FeMoAl (P-3m1)

This crystal was derived from Fe2Al (P-3m1) by replacing 50% of the Fe by Mo in an ordered pattern.

Method
Structure relaxed by r2SCAN in our DFT code. Relaxed separately: PBEsol (our DFT code) and the machine-learned potential MACE-MPA-0.

Computing times, on virtual CPUs of a shared AMD EPYC server
Method | k-points | One run
r2SCAN (our DFT code) | 10×10×7 | 58 s on 1 CPU
r2SCAN (VASP) | 10×10×7 | not given
PBEsol (our DFT code) | 10×10×7 | 39 s on 1 CPU
r2SCAN+SOC (VASP) | 10×10×7 | not given
LAK (VASP) | 10×10×7 | not given
MACE-MPA-0 | n/a | under 1 s on 1 CPU
PBEsol+DMFT (w2dynamics) | 12×12×8 | not given
One run is the wall time to compute the 6-atom cell from scratch, at fixed geometry with those k-points, plus any analysis of its bands, orbitals and charges, which differs between methods. DMFT's k-points and times are for primitive cells, which can have fewer atoms, and one run covers its bands and all the iterations of its loop.

r2SCAN tends to overstate a metal's moments. Bulk FeMoAl was computed with parallel spins. At its relaxed geometry under PBEsol, the lower of two antiparallel starts ends about 45 meV per magnetic atom lower, so the moment, gap and stability given are not the ground state's. That test may not hold for r2SCAN, which finds much larger moments.

Structure
The crystal is trigonal (P-3m1). Its primitive cell in POSCAR format:
FeMoAl
1.0
4.2129 0 0
-2.1065 3.6485 0
0 0 5.3918
Al Mo Fe
2 2 2
Direct
0 0 0
0 0 0.5
0.3333 0.6667 0.1967
0.6667 0.3333 0.8033
0.3333 0.6667 0.6881
0.6667 0.3333 0.3119

Properties
Formation energy (eV/atom): r2SCAN gives −0.069, PBEsol gives −0.089, MACE-MPA-0 gives −0.096
Spin moment per atom (μB): r2SCAN gives 0.65, PBEsol gives 0.55
Volume per atom (Å³): r2SCAN gives 13.81, PBEsol gives 13.38, MACE-MPA-0 gives 13.34
Bulk modulus (GPa): PBEsol gives 196, MACE-MPA-0 gives 187

It has no band gap in r2SCAN, and the states at the Fermi level are mainly Mo d and Fe d. The force field EAM disagrees on the bulk modulus, giving 121 GPa. The hybrid HSEsol in our DFT code has no result, as its electronic state failed the program's own checks. The hybrid HSE06 in our DFT code has no result, as its electronic state failed the program's own checks. Dynamical mean-field theory (PBEsol+DMFT in w2dynamics; U = 6.6 eV and J = 0.82 eV on Fe d; U = 3.2 eV and J = 0.53 eV on Mo d) describes the paramagnet at 600 K. Such results depend on U and J. The paramagnet is a bad metal, in which d electrons of Fe scatter too strongly to form quasiparticles, so it has no mass enhancement. It has unscreened d moments of up to 1.6 μB.

Stability
At 0 K, r2SCAN finds no imaginary vibration at the zone centre. Its r2SCAN energy of mixing from Fe2Al and Mo2Al in the P-3m1 structure is +141 meV/atom.